Relaxed structures: ZnSiN2

Hydrostatic pressure was applied to ZnSiN2. The atoms and the lattice relaxed at each pressure.

ZnSiN2 (I-42d), at 2.5 GPa, relaxed in r2SCAN (VASP):
{"group": "I-42d", "cell": {"a": 4.427, "c": 8.27}, "sites": [["N", "8d", 0.1939, 0.75, 0.625], ["Si", "4b", 0, 0, 0.5], ["Zn", "4a", 0, 0, 0]]}

ZnSiN2 (I-42d), at 2.5 GPa, relaxed in PBEsol (Quantum ESPRESSO):
{"group": "I-42d", "cell": {"a": 4.412, "c": 8.303}, "sites": [["N", "8d", 0.1968, 0.75, 0.625], ["Si", "4b", 0, 0, 0.5], ["Zn", "4a", 0, 0, 0]]}

ZnSiN2 (I-42d), at 2.5 GPa, relaxed in LDA (SIESTA):
{"group": "I-42d", "cell": {"a": 4.372, "c": 8.232}, "sites": [["N", "8d", 0.1987, 0.75, 0.625], ["Si", "4b", 0, 0, 0.5], ["Zn", "4a", 0, 0, 0]]}

ZnSiN2 (I-42d), at 5 GPa, relaxed in r2SCAN (VASP):
{"group": "I-42d", "cell": {"a": 4.412, "c": 8.241}, "sites": [["N", "8d", 0.1944, 0.75, 0.625], ["Si", "4b", 0, 0, 0.5], ["Zn", "4a", 0, 0, 0]]}

ZnSiN2 (I-42d), at 5 GPa, relaxed in PBEsol (Quantum ESPRESSO):
{"group": "I-42d", "cell": {"a": 4.395, "c": 8.273}, "sites": [["N", "8d", 0.1974, 0.75, 0.625], ["Si", "4b", 0, 0, 0.5], ["Zn", "4a", 0, 0, 0]]}

ZnSiN2 (I-42d), at 5 GPa, relaxed in LDA (SIESTA):
{"group": "I-42d", "cell": {"a": 4.357, "c": 8.204}, "sites": [["N", "8d", 0.1991, 0.75, 0.625], ["Si", "4b", 0, 0, 0.5], ["Zn", "4a", 0, 0, 0]]}

ZnSiN2 (I-42d), at 10 GPa, relaxed in r2SCAN (VASP):
{"group": "I-42d", "cell": {"a": 4.382, "c": 8.186}, "sites": [["N", "8d", 0.1954, 0.75, 0.625], ["Si", "4b", 0, 0, 0.5], ["Zn", "4a", 0, 0, 0]]}

ZnSiN2 (I-42d), at 10 GPa, relaxed in PBEsol (Quantum ESPRESSO):
{"group": "I-42d", "cell": {"a": 4.365, "c": 8.218}, "sites": [["N", "8d", 0.1984, 0.75, 0.625], ["Si", "4b", 0, 0, 0.5], ["Zn", "4a", 0, 0, 0]]}

ZnSiN2 (I-42d), at 10 GPa, relaxed in LDA (SIESTA):
{"group": "I-42d", "cell": {"a": 4.329, "c": 8.149}, "sites": [["N", "8d", 0.1999, 0.75, 0.625], ["Si", "4b", 0, 0, 0.5], ["Zn", "4a", 0, 0, 0]]}
